Relaxed structures: Sr3MgAg8

One point defect at a time was put into Sr3MgAg8: Mg-on-Sr antisite (next to 12 Ag, 3 Mg and 1 Sr); Ag vacancy (site 2 of 4); Sr interstitial. The perfect cell has 36 atoms. Its lattice was held, and the atoms relaxed.

Sr3MgAg8 (Cm), relaxed in r2SCAN:
{"group": "Cm", "cell": {"a": 9.99, "b": 5.767, "c": 10.082, "beta": 109.28}, "sites": [["Ag", "2a", 0.1816, 0, 0.5452], ["Ag", "2a", 0.1827, 0.5, 0.0477], ["Ag", "2a", 0.429, 0.5, 0.2914], ["Ag", "2a", 0.4327, 0, 0.8008], ["Ag", "4b", 0.1811, 0.2521, 0.2909], ["Ag", "4b", 0.1841, 0.2488, 0.8009], ["Mg", "2a", 0.3651, 0, 0.095], ["Sr", "2a", 0.3711, 0.5, 0.6135], ["Sr", "2a", 0.4866, 0, 0.4598], ["Sr", "2a", 0.4996, 0.5, 0.9988]]}

Sr3MgAg8 (Cm), relaxed in PBEsol:
{"group": "Cm", "cell": {"a": 9.879, "b": 5.704, "c": 9.897, "beta": 109.43}, "sites": [["Ag", "2a", 0.0675, 0.5, 0.1994], ["Ag", "2a", 0.0705, 0, 0.7088], ["Ag", "2a", 0.3176, 0, 0.9526], ["Ag", "2a", 0.3182, 0.5, 0.4549], ["Ag", "4b", 0.316, 0.2516, 0.1993], ["Ag", "4b", 0.3191, 0.2489, 0.7091], ["Mg", "2a", 0.1348, 0.5, 0.9034], ["Sr", "2a", 0.0013, 0, 0.0032], ["Sr", "2a", 0.0119, 0.5, 0.5364], ["Sr", "2a", 0.1294, 0, 0.3884]]}

A neutral Mg-on-Sr antisite (next to 12 Ag, 3 Mg and 1 Sr) in Sr3MgAg8 (Cm), 36-atom cell, relaxed in r2SCAN:
36
Lattice="-2.8837 1.6649 9.5167 8.6512 -4.9948 0 0 9.9896 0" pbc="T T T"
Sr 5.764 -0.006 0.032
Sr 2.887 5.001 0.032
Mg -0.013 0.007 0.077
Ag 5.885 -3.398 0.435
Ag 2.78 1.615 0.442
Ag -0.009 6.774 0.442
Mg 2.616 -1.51 0.789
Mg 0.006 3.044 0.781
Mg 6.018 3.467 0.781
Ag 7.234 -4.177 2.713
Ag 1.424 0.811 2.713
Ag 0.01 8.351 2.713
Ag 5.792 -1.699 2.775
Ag 4.294 0.838 2.783
Ag 7.217 0.874 2.786
Ag 2.852 3.303 2.786
Ag 4.367 5.823 2.775
Ag 1.422 5.852 2.783
Sr 2.904 -1.676 4.331
Sr -0.019 3.316 4.335
Sr 5.77 3.353 4.335
Ag -0.007 0.004 5.184
Ag 5.767 -0.012 5.197
Ag 2.894 5.001 5.197
Sr 2.878 1.66 5.875
Sr 0.002 6.667 5.875
Sr 5.776 -3.335 6.028
Ag 4.337 -0.834 7.626
Ag -0.009 1.657 7.637
Ag -1.452 4.16 7.63
Ag 4.323 4.172 7.63
Ag 2.891 6.651 7.626
Ag -1.439 9.169 7.637
Ag 1.436 -0.829 7.667
Ag 5.771 1.661 7.666
Ag 1.447 4.161 7.666

A neutral Mg-on-Sr antisite (next to 12 Ag, 3 Mg and 1 Sr) in Sr3MgAg8 (Cm), 36-atom cell, relaxed in PBEsol:
36
Lattice="-2.8519 1.6465 9.3333 8.5557 -4.9396 0 0 9.8792 0" pbc="T T T"
Mg 8.542 -4.932 0.024
Sr 5.699 -0.004 0.002
Sr 2.853 4.946 0.002
Ag 5.778 -3.336 0.433
Ag 2.785 1.617 0.434
Ag -0.008 6.659 0.434
Mg 2.617 -1.511 0.813
Mg 0.001 3.045 0.807
Mg 5.919 3.416 0.807
Ag 7.155 -4.131 2.658
Ag 5.725 -1.671 2.724
Ag 1.406 0.802 2.654
Ag 4.254 0.824 2.727
Ag 7.136 0.851 2.728
Ag 2.83 3.274 2.728
Ag 1.414 5.783 2.727
Ag 4.31 5.757 2.724
Ag 0.008 8.26 2.654
Sr 2.864 -1.654 4.291
Sr -0.012 3.278 4.294
Sr 5.711 3.312 4.294
Ag -0.002 0.001 5.081
Ag 5.704 -0.006 5.098
Ag 2.857 4.942 5.098
Sr 2.849 1.642 5.738
Sr 0.002 6.591 5.738
Sr 5.71 -3.297 5.863
Ag 1.421 -0.82 7.498
Ag 4.297 -0.836 7.488
Ag -0.022 1.635 7.493
Ag 5.705 1.641 7.499
Ag -1.444 4.103 7.488
Ag 1.431 4.118 7.499
Ag 4.28 4.139 7.488
Ag 2.872 6.576 7.488
Ag -1.427 9.08 7.493

A neutral Ag vacancy (site 2 of 4) in Sr3MgAg8 (Cm), 36-atom cell, relaxed in r2SCAN:
35
Lattice="-2.8837 1.6649 9.5167 8.6512 -4.9948 0 0 9.9896 0" pbc="T T T"
Ag 5.795 -3.345 0.461
Ag 2.909 1.734 0.46
Ag -0.047 6.604 0.46
Mg 2.877 -1.661 0.941
Mg 0.014 3.339 0.869
Mg 5.766 3.313 0.869
Ag 1.443 0.826 2.73
Ag 0.006 8.327 2.73
Ag 7.225 -4.171 2.761
Ag 5.784 -1.694 2.78
Ag 4.29 0.824 2.776
Ag 7.206 0.86 2.792
Ag 2.859 3.319 2.792
Ag 4.359 5.828 2.78
Ag 1.431 5.862 2.776
Sr 5.738 3.315 4.344
Sr -0.002 3.363 4.344
Sr 2.912 -1.681 4.376
Ag 5.763 0 5.186
Ag 2.882 4.999 5.186
Sr 5.844 -3.374 5.842
Sr 2.815 1.633 5.839
Sr -0.007 6.735 5.839
Ag 4.325 -0.833 7.596
Ag 5.769 1.661 7.586
Ag -1.442 4.162 7.597
Ag 1.446 4.163 7.586
Ag 4.326 4.163 7.597
Ag 2.884 6.66 7.596
Ag 1.421 -0.82 7.7
Ag 0.001 1.649 7.721
Ag -1.428 9.164 7.721
Sr 5.759 -3.325 9.499
Sr 2.885 1.656 9.51
Sr 0.009 6.663 9.51

A neutral Ag vacancy (site 2 of 4) in Sr3MgAg8 (Cm), 36-atom cell, relaxed in PBEsol:
35
Lattice="-2.8519 1.6465 9.3333 8.5557 -4.9396 0 0 9.8792 0" pbc="T T T"
Ag 5.726 -3.306 0.449
Ag 2.877 1.712 0.446
Ag -0.044 6.531 0.446
Mg 2.846 -1.643 0.933
Mg 0.008 3.299 0.874
Mg 5.702 3.283 0.874
Ag 7.151 -4.129 2.708
Ag 5.721 -1.67 2.725
Ag 1.423 0.815 2.676
Ag 4.25 0.815 2.721
Ag 7.125 0.844 2.738
Ag 2.831 3.287 2.738
Ag 1.419 5.791 2.721
Ag 4.306 5.76 2.725
Ag 0.005 8.239 2.676
Sr 2.874 -1.659 4.32
Sr 0 3.317 4.302
Sr 5.683 3.281 4.302
Ag 5.698 -0.003 5.084
Ag 2.852 4.946 5.084
Sr 5.764 -3.328 5.715
Sr 2.795 1.617 5.712
Sr -0.003 6.65 5.712
Ag 5.705 1.641 7.439
Ag 1.431 4.118 7.439
Ag 1.402 -0.81 7.534
Ag 4.278 -0.821 7.455
Ag -1.429 4.115 7.453
Ag 4.277 4.12 7.453
Ag 2.85 6.585 7.455
Ag -0.001 1.627 7.554
Ag -1.41 9.067 7.554
Sr 5.698 -3.29 9.296
Sr 2.851 1.641 9.307
Sr 0.005 6.59 9.307
